Relaxed structures: EuC2

Films of EuC2 with (100) faces were cut to different thicknesses. Each has the bulk's composition, and bare surfaces. The in-plane lattice was held at the bulk's, and all atoms relaxed.

The (100) surface of EuC2 (I4/mmm), 3.8 Å film, spin-polarized, relaxed in PBEsol:
6
Lattice="6.4104 0 0 0 3.8085 0 0 0 14.9042" pbc="T T F"
C 0.636 1.904 6.37
C 5.775 1.904 6.37
Eu 3.205 1.904 6.909
Eu 0 0 7.995
C 2.569 0 8.534
C 3.841 0 8.534

The (100) surface of EuC2 (I4/mmm), 3.8 Å film, spin-polarized, relaxed in r2SCAN:
6
Lattice="6.5342 0 0 0 3.9178 0 0 0 14.9042" pbc="T T F"
C 0.63 1.959 6.364
C 5.904 1.959 6.364
Eu 3.267 1.959 6.884
Eu 0 0 8.021
C 2.637 0 8.54
C 3.898 0 8.54

The (100) surface of EuC2 (I4/mmm), 5.7 Å film, spin-polarized, relaxed in PBEsol:
9
Lattice="6.4104 0 0 0 3.8085 0 0 0 16.8084" pbc="T T F"
C 0.635 1.904 6.496
C 5.776 1.904 6.496
Eu 3.205 1.904 6.674
Eu 0 0 8.404
C 2.558 0 8.404
C 3.853 0 8.404
Eu 3.205 1.904 10.135
C 0.635 1.904 10.313
C 5.776 1.904 10.313

The (100) surface of EuC2 (I4/mmm), 5.7 Å film, spin-polarized, relaxed in r2SCAN:
9
Lattice="6.5342 0 0 0 3.9178 0 0 0 16.8084" pbc="T T F"
C 0.63 1.959 6.456
C 5.905 1.959 6.456
Eu 3.267 1.959 6.612
Eu 0 0 8.404
C 2.629 0 8.404
C 3.905 0 8.404
Eu 3.267 1.959 10.197
C 0.63 1.959 10.353
C 5.905 1.959 10.353

The (100) surface of EuC2 (I4/mmm), 7.6 Å film, spin-polarized, relaxed in PBEsol:
12
Lattice="6.4104 0 0 0 3.8085 0 0 0 18.7127" pbc="T T F"
C 0.634 1.904 6.428
C 5.776 1.904 6.428
Eu 3.205 1.904 6.804
Eu 0 0 8.21
C 2.562 0 8.487
C 3.848 0 8.487
C 0.643 1.904 10.225
C 5.767 1.904 10.225
Eu 3.205 1.904 10.503
Eu 0 0 11.909
C 2.571 0 12.284
C 3.839 0 12.284

The (100) surface of EuC2 (I4/mmm), 7.6 Å film, spin-polarized, relaxed in r2SCAN:
12
Lattice="6.5342 0 0 0 3.9178 0 0 0 18.7127" pbc="T T F"
C 0.629 1.959 6.363
C 5.905 1.959 6.363
Eu 3.267 1.959 6.706
Eu 0 0 8.171
C 2.632 0 8.442
C 3.902 0 8.442
C 0.635 1.959 10.271
C 5.899 1.959 10.271
Eu 3.267 1.959 10.541
Eu 0 0 12.006
C 2.638 0 12.349
C 3.897 0 12.349

The (100) surface of EuC2 (I4/mmm), 9.5 Å film, spin-polarized, relaxed in PBEsol:
15
Lattice="6.4104 0 0 0 3.8085 0 0 0 20.6169" pbc="T T F"
C 0.634 1.904 6.474
C 5.777 1.904 6.474
Eu 3.205 1.904 6.724
Eu 0 0 8.321
C 2.562 0 8.423
C 3.848 0 8.423
C 0.639 1.904 10.308
Eu 3.205 1.904 10.308
C 5.772 1.904 10.308
C 2.562 0 12.194
C 3.848 0 12.194
Eu 0 0 12.295
Eu 3.205 1.904 13.893
C 0.634 1.904 14.143
C 5.777 1.904 14.143

The (100) surface of EuC2 (I4/mmm), 9.5 Å film, spin-polarized, relaxed in r2SCAN:
15
Lattice="6.5342 0 0 0 3.9178 0 0 0 20.6169" pbc="T T F"
C 0.629 1.959 6.385
C 5.905 1.959 6.385
Eu 3.267 1.959 6.62
Eu 0 0 8.255
C 2.631 0 8.367
C 3.903 0 8.367
C 0.632 1.959 10.308
Eu 3.267 1.959 10.308
C 5.902 1.959 10.308
C 2.631 0 12.25
C 3.903 0 12.25
Eu 0 0 12.361
Eu 3.267 1.959 13.997
C 0.629 1.959 14.232
C 5.905 1.959 14.232
